Relaxed structures from a DFT study of P on W's site in WS2 (P63/mmc)

They can include metastable forms and reference structures, such as a clean host or a free molecule. Learned potentials proposed many of the starting structures, and made any amorphous part.

A periodic cell (PS36W17, charge -2, net moment 1 μB), relaxed in HSE06:
54
Lattice="9.5115 0 0 4.7557 8.2372 0 0 0 12.4942" pbc="T T T"
S 1.626 0.871 1.579
S 4.767 0.917 1.551
S 7.908 0.904 1.606
S 3.177 3.667 1.572
S 6.358 3.661 1.594
S 9.493 3.722 1.58
S 4.763 6.418 1.594
S 7.959 6.43 1.566
S 11.102 6.419 1.558
W 3.211 1.817 3.122
W 6.317 1.813 3.124
P 9.995 2.117 3.119
W 4.761 4.576 3.123
W 7.924 4.629 3.122
W 11.102 4.613 3.123
W 6.383 7.292 3.123
W 9.527 7.334 3.123
W 12.66 7.31 3.125
S 7.905 0.899 4.647
S 1.626 0.872 4.664
S 4.766 0.916 4.695
S 3.176 3.666 4.673
S 6.358 3.662 4.652
S 9.492 3.719 4.665
S 4.764 6.418 4.654
S 7.96 6.429 4.68
S 11.102 6.417 4.688
S 3.18 1.837 7.82
S 6.353 1.835 7.817
S 9.52 1.837 7.818
S 4.766 4.583 7.82
S 7.936 4.582 7.82
S 11.106 4.582 7.82
S 6.349 7.329 7.821
S 9.522 7.33 7.821
S 12.691 7.332 7.816
W 1.598 0.926 9.37
W 4.771 0.927 9.371
W 7.94 0.925 9.37
W 3.184 3.671 9.37
W 6.355 3.668 9.37
W 9.525 3.67 9.37
W 4.767 6.418 9.37
W 7.94 6.417 9.37
W 11.113 6.418 9.369
S 3.18 1.836 10.92
S 6.354 1.834 10.923
S 9.52 1.836 10.921
S 4.766 4.582 10.92
S 7.936 4.581 10.919
S 11.107 4.582 10.919
S 6.35 7.329 10.919
S 9.523 7.328 10.919
S 12.691 7.331 10.923

A periodic cell (PS36W17, charge -3), relaxed in HSE06:
54
Lattice="9.5115 0 0 4.7557 8.2372 0 0 0 12.4942" pbc="T T T"
S 1.606 0.894 1.563
S 4.768 0.908 1.557
S 7.907 0.901 1.558
S 3.162 3.657 1.601
S 6.34 3.666 1.606
S 9.507 3.697 1.561
S 4.76 6.401 1.609
S 7.931 6.413 1.601
S 11.097 6.423 1.568
P 9.51 1.837 2.717
W 3.212 1.808 3.148
W 4.743 4.565 3.143
W 7.922 4.595 3.147
W 11.096 4.616 3.147
W 6.355 7.304 3.15
W 9.518 7.328 3.14
W 6.293 1.822 3.151
W 12.655 7.284 3.155
S 1.636 0.884 4.682
S 4.764 0.907 4.72
S 7.861 0.874 4.711
S 3.151 3.65 4.68
S 6.351 3.665 4.677
S 9.511 3.71 4.676
S 4.763 6.409 4.679
S 7.939 6.414 4.68
S 11.092 6.416 4.712
S 3.17 1.829 7.788
S 6.343 1.829 7.787
S 9.511 1.832 7.788
S 4.756 4.579 7.79
S 7.928 4.574 7.79
S 11.096 4.575 7.788
S 6.339 7.321 7.791
S 9.511 7.322 7.79
S 12.683 7.326 7.788
W 1.59 0.919 9.339
W 4.761 0.92 9.342
W 7.931 0.919 9.341
W 3.175 3.663 9.343
W 6.344 3.662 9.342
W 9.517 3.665 9.342
W 4.758 6.411 9.346
W 7.93 6.408 9.342
W 11.104 6.41 9.34
S 3.171 1.828 10.893
S 6.342 1.827 10.894
S 9.513 1.829 10.892
S 4.757 4.575 10.895
S 7.924 4.573 10.892
S 11.099 4.576 10.892
S 6.342 7.322 10.892
S 9.514 7.32 10.892
S 12.681 7.323 10.894

A periodic cell (PS36W17, charge +1), relaxed in DD-RSH-CAM:
54
Lattice="9.5115 0 0 4.7557 8.2372 0 0 0 12.4942" pbc="T T T"
S 7.981 6.441 1.521
S 11.075 6.384 1.546
S 1.608 0.87 1.588
S 4.759 0.917 1.555
S 7.901 0.872 1.637
S 6.38 3.637 1.608
S 3.207 3.678 1.556
S 9.462 3.707 1.596
S 4.767 6.436 1.581
W 3.202 1.855 3.117
P 10.025 2.132 3.094
W 4.785 4.589 3.124
W 11.132 4.585 3.119
W 7.924 4.675 3.125
W 6.422 7.271 3.113
W 9.513 7.325 3.124
W 12.61 7.293 3.098
W 6.284 1.779 3.169
S 1.579 0.858 4.623
S 9.476 3.693 4.632
S 4.759 6.447 4.643
S 4.714 0.908 4.707
S 7.849 0.891 4.658
S 3.198 3.681 4.684
S 6.377 3.661 4.67
S 7.975 6.442 4.72
S 11.09 6.398 4.693
S 3.174 1.832 7.822
S 6.344 1.829 7.819
S 9.513 1.831 7.82
S 4.76 4.577 7.823
S 7.931 4.577 7.821
S 11.098 4.575 7.82
S 6.343 7.324 7.823
S 9.515 7.325 7.824
S 12.686 7.325 7.82
W 1.592 0.923 9.37
W 4.765 0.924 9.372
W 7.933 0.921 9.37
W 3.178 3.667 9.371
W 6.35 3.665 9.37
W 9.519 3.666 9.371
W 4.763 6.415 9.372
W 7.934 6.413 9.371
W 11.107 6.413 9.37
S 3.171 1.833 10.921
S 6.347 1.832 10.922
S 9.512 1.831 10.921
S 4.758 4.579 10.919
S 7.928 4.577 10.919
S 11.1 4.578 10.919
S 6.344 7.326 10.92
S 9.516 7.323 10.917
S 12.682 7.326 10.922

A periodic cell (PS36W17, net moment 1 μB), relaxed in DD-RSH-CAM:
54
Lattice="9.5115 0 0 4.7557 8.2372 0 0 0 12.4942" pbc="T T T"
S 7.979 6.441 1.536
S 1.614 0.869 1.587
S 4.761 0.917 1.551
S 3.2 3.68 1.558
S 6.373 3.652 1.598
S 9.482 3.713 1.59
S 4.762 6.437 1.597
S 11.098 6.411 1.555
S 7.926 0.913 1.663
W 3.211 1.845 3.116
W 6.301 1.791 3.141
P 10.015 2.124 3.084
W 4.778 4.585 3.123
W 11.127 4.598 3.117
W 7.932 4.658 3.117
W 6.412 7.287 3.115
W 9.521 7.33 3.124
W 12.629 7.305 3.139
S 1.589 0.875 4.616
S 9.475 3.684 4.617
S 4.741 0.913 4.702
S 7.875 0.883 4.668
S 3.193 3.675 4.679
S 6.375 3.662 4.656
S 4.772 6.434 4.655
S 7.973 6.438 4.701
S 11.087 6.396 4.698
S 3.179 1.836 7.82
S 6.351 1.835 7.818
S 9.519 1.835 7.819
S 4.766 4.582 7.821
S 7.936 4.581 7.82
S 11.105 4.58 7.819
S 6.349 7.328 7.821
S 9.521 7.329 7.822
S 12.691 7.329 7.818
W 1.598 0.926 9.371
W 4.771 0.927 9.371
W 7.939 0.925 9.369
W 3.184 3.671 9.37
W 6.355 3.669 9.371
W 9.525 3.67 9.37
W 4.768 6.418 9.371
W 7.94 6.417 9.371
W 11.113 6.417 9.37
S 3.178 1.836 10.921
S 6.352 1.834 10.923
S 9.519 1.835 10.921
S 4.765 4.582 10.92
S 7.935 4.581 10.92
S 11.105 4.582 10.921
S 6.349 7.329 10.921
S 9.522 7.328 10.919
S 12.69 7.33 10.923

A periodic cell (PS36W17, charge -1), relaxed in DD-RSH-CAM:
54
Lattice="9.5115 0 0 4.7557 8.2372 0 0 0 12.4942" pbc="T T T"
S 4.759 0.914 1.546
S 1.602 0.865 1.607
S 3.176 3.667 1.566
S 6.356 3.657 1.595
S 9.474 3.705 1.608
S 4.758 6.418 1.593
S 7.965 6.433 1.556
S 11.096 6.412 1.553
S 7.93 0.916 1.656
W 3.208 1.82 3.12
W 6.306 1.801 3.129
P 10.004 2.119 3.108
W 4.76 4.574 3.123
W 7.918 4.637 3.121
W 11.104 4.609 3.122
W 6.386 7.283 3.12
W 9.521 7.33 3.123
W 12.645 7.305 3.129
S 1.594 0.865 4.623
S 7.911 0.902 4.625
S 9.471 3.694 4.625
S 4.752 0.912 4.702
S 3.174 3.665 4.677
S 6.357 3.661 4.653
S 4.763 6.416 4.654
S 7.963 6.431 4.686
S 11.092 6.407 4.696
S 3.173 1.832 7.819
S 6.346 1.831 7.816
S 9.514 1.832 7.818
S 4.76 4.578 7.819
S 7.93 4.577 7.819
S 11.099 4.577 7.819
S 6.344 7.324 7.819
S 9.516 7.325 7.819
S 12.685 7.326 7.815
W 1.592 0.922 9.37
W 4.765 0.923 9.37
W 7.933 0.921 9.37
W 3.178 3.667 9.37
W 6.349 3.665 9.37
W 9.519 3.666 9.37
W 4.762 6.414 9.37
W 7.935 6.413 9.37
W 11.107 6.414 9.37
S 3.173 1.832 10.921
S 6.346 1.83 10.925
S 9.513 1.831 10.922
S 4.76 4.578 10.921
S 7.93 4.577 10.921
S 11.1 4.578 10.921
S 6.344 7.325 10.921
S 9.517 7.325 10.921
S 12.685 7.326 10.924

A periodic cell (PS36W17, charge -2, net moment 1 μB), relaxed in DD-RSH-CAM:
54
Lattice="9.5115 0 0 4.7557 8.2372 0 0 0 12.4942" pbc="T T T"
S 4.767 0.917 1.548
S 1.625 0.873 1.576
S 7.909 0.905 1.602
S 3.177 3.667 1.57
S 6.359 3.661 1.592
S 9.494 3.721 1.579
S 4.764 6.419 1.592
S 7.96 6.431 1.564
S 11.103 6.42 1.556
W 3.211 1.818 3.122
W 6.317 1.812 3.123
P 9.992 2.115 3.119
W 4.761 4.576 3.123
W 7.926 4.63 3.122
W 11.102 4.614 3.123
W 6.384 7.293 3.123
W 9.527 7.334 3.123
W 12.659 7.31 3.125
S 1.625 0.873 4.666
S 4.767 0.916 4.698
S 7.906 0.899 4.651
S 3.177 3.667 4.676
S 6.36 3.662 4.654
S 9.492 3.718 4.666
S 4.764 6.419 4.656
S 7.96 6.429 4.682
S 11.102 6.418 4.691
S 3.18 1.836 7.818
S 6.353 1.834 7.814
S 9.52 1.836 7.816
S 4.766 4.583 7.818
S 7.936 4.581 7.818
S 11.106 4.582 7.817
S 6.349 7.328 7.818
S 9.522 7.329 7.818
S 12.691 7.332 7.813
W 1.598 0.926 9.37
W 4.772 0.927 9.371
W 7.94 0.925 9.37
W 3.184 3.671 9.37
W 6.355 3.668 9.37
W 9.525 3.67 9.37
W 4.767 6.418 9.37
W 7.94 6.417 9.37
W 11.113 6.418 9.369
S 3.179 1.836 10.923
S 6.354 1.833 10.927
S 9.52 1.835 10.924
S 4.766 4.582 10.922
S 7.935 4.581 10.921
S 11.106 4.582 10.922
S 6.349 7.329 10.922
S 9.523 7.328 10.921
S 12.691 7.331 10.926

A periodic cell (PS36W17, charge -3), relaxed in DD-RSH-CAM:
54
Lattice="9.5115 0 0 4.7557 8.2372 0 0 0 12.4942" pbc="T T T"
S 1.606 0.895 1.561
S 4.769 0.909 1.553
S 7.908 0.901 1.555
S 3.162 3.657 1.598
S 6.341 3.666 1.604
S 9.507 3.697 1.559
S 4.76 6.402 1.608
S 7.932 6.413 1.598
S 11.097 6.424 1.564
P 9.51 1.837 2.718
W 3.212 1.806 3.147
W 4.742 4.564 3.142
W 7.923 4.596 3.146
W 11.095 4.617 3.146
W 6.357 7.306 3.149
W 9.519 7.328 3.139
W 6.293 1.821 3.15
W 12.654 7.285 3.154
S 1.635 0.886 4.681
S 4.765 0.907 4.721
S 7.863 0.876 4.712
S 3.15 3.65 4.681
S 6.352 3.665 4.677
S 9.511 3.708 4.675
S 4.763 6.41 4.68
S 7.94 6.414 4.681
S 11.092 6.417 4.714
S 3.17 1.828 7.787
S 6.343 1.828 7.785
S 9.51 1.831 7.786
S 4.755 4.579 7.787
S 7.927 4.573 7.788
S 11.095 4.574 7.786
S 6.338 7.32 7.79
S 9.511 7.322 7.789
S 12.682 7.327 7.786
W 1.59 0.919 9.34
W 4.761 0.92 9.344
W 7.931 0.919 9.342
W 3.176 3.663 9.344
W 6.343 3.661 9.343
W 9.516 3.665 9.344
W 4.757 6.411 9.347
W 7.93 6.407 9.344
W 11.104 6.41 9.341
S 3.17 1.827 10.897
S 6.342 1.827 10.899
S 9.513 1.829 10.896
S 4.757 4.575 10.899
S 7.923 4.573 10.896
S 11.098 4.576 10.896
S 6.341 7.322 10.896
S 9.513 7.319 10.896
S 12.68 7.323 10.898
